Relaxed structures: MgTiO3

In MgTiO3, one Mg atom in 8 was replaced by Hf or Ir. All runs used one cell of 40 atoms, in which the atoms and the lattice relaxed.

Hf substituting for Mg in MgTiO3 (R-3), 1 in 8, spin-polarized, relaxed in r2SCAN (VASP):
{"group": "R3", "cell": {"a": 10.171, "c": 13.933}, "sites": [["Hf", "3a", 0, 0, 0.8537], ["Mg", "3a", 0, 0, 0.1465], ["Mg", "9b", 0.002, 0.5009, 0.8552], ["Mg", "9b", 0.0083, 0.504, 0.1444], ["O", "9b", 0.0062, 0.8522, 0.749], ["O", "9b", 0.0072, 0.3504, 0.7471], ["O", "9b", 0.0104, 0.8259, 0.0792], ["O", "9b", 0.0173, 0.1757, 0.5862], ["O", "9b", 0.0183, 0.6779, 0.5883], ["O", "9b", 0.1564, 0.0084, 0.2533], ["O", "9b", 0.1593, 0.4818, 0.5834], ["O", "9b", 0.1751, 0.1553, 0.4138], ["Ti", "3a", 0, 0, 0.353], ["Ti", "3a", 0, 0, 0.6395], ["Ti", "9b", 0.1676, 0.8292, 0.982], ["Ti", "9b", 0.1678, 0.3368, 0.6873]]}

Hf substituting for Mg in MgTiO3 (R-3), 1 in 8, spin-polarized, relaxed in PBEsol (VASP):
{"group": "R3", "cell": {"a": 10.152, "c": 13.917}, "sites": [["Hf", "3a", 0, 0, 0.8553], ["Mg", "3a", 0, 0, 0.145], ["Mg", "9b", 0.0018, 0.5008, 0.8551], ["Mg", "9b", 0.0089, 0.5041, 0.1445], ["O", "9b", 0.0071, 0.8524, 0.7495], ["O", "9b", 0.009, 0.3513, 0.7465], ["O", "9b", 0.0093, 0.8244, 0.0789], ["O", "9b", 0.0181, 0.1764, 0.5864], ["O", "9b", 0.0193, 0.6776, 0.5874], ["O", "9b", 0.1566, 0.0087, 0.2526], ["O", "9b", 0.159, 0.4823, 0.5849], ["O", "9b", 0.1768, 0.1553, 0.4139], ["Ti", "3a", 0, 0, 0.3509], ["Ti", "3a", 0, 0, 0.6404], ["Ti", "9b", 0.1663, 0.826, 0.9819], ["Ti", "9b", 0.1665, 0.3348, 0.688]]}

Ir substituting for Mg in MgTiO3 (R-3), 1 in 8, spin-polarized, relaxed in r2SCAN (VASP):
{"group": "R3", "cell": {"a": 10.129, "c": 13.899}, "sites": [["Ir", "3a", 0, 0, 0.8434], ["Mg", "3a", 0, 0, 0.1457], ["Mg", "9b", 0.0011, 0.5004, 0.8549], ["Mg", "9b", 0.0032, 0.5016, 0.1461], ["O", "9b", 0.006, 0.8472, 0.7467], ["O", "9b", 0.0087, 0.3516, 0.7476], ["O", "9b", 0.01, 0.8248, 0.0805], ["O", "9b", 0.018, 0.6765, 0.5877], ["O", "9b", 0.0188, 0.1764, 0.5863], ["O", "9b", 0.1572, 0.0099, 0.2535], ["O", "9b", 0.1602, 0.4845, 0.5869], ["O", "9b", 0.1756, 0.1562, 0.4138], ["Ti", "3a", 0, 0, 0.3551], ["Ti", "3a", 0, 0, 0.6429], ["Ti", "9b", 0.1668, 0.8317, 0.9794], ["Ti", "9b", 0.1678, 0.3378, 0.6875]]}

Ir substituting for Mg in MgTiO3 (R-3), 1 in 8, spin-polarized, relaxed in PBEsol (VASP):
{"group": "R3", "cell": {"a": 10.112, "c": 13.871}, "sites": [["Ir", "3a", 0, 0, 0.8427], ["Mg", "3a", 0, 0, 0.1451], ["Mg", "9b", 0.001, 0.5004, 0.8552], ["Mg", "9b", 0.0033, 0.5017, 0.1457], ["O", "9b", 0.0074, 0.8478, 0.7475], ["O", "9b", 0.0092, 0.324, 0.0805], ["O", "9b", 0.0099, 0.824, 0.0805], ["O", "9b", 0.0182, 0.6767, 0.5882], ["O", "9b", 0.0195, 0.1766, 0.5866], ["O", "9b", 0.1577, 0.0107, 0.2534], ["O", "9b", 0.1623, 0.487, 0.5868], ["O", "9b", 0.1755, 0.1556, 0.4136], ["Ti", "3a", 0, 0, 0.355], ["Ti", "3a", 0, 0, 0.644], ["Ti", "9b", 0.1668, 0.8322, 0.9792], ["Ti", "9b", 0.1679, 0.3379, 0.6872]]}
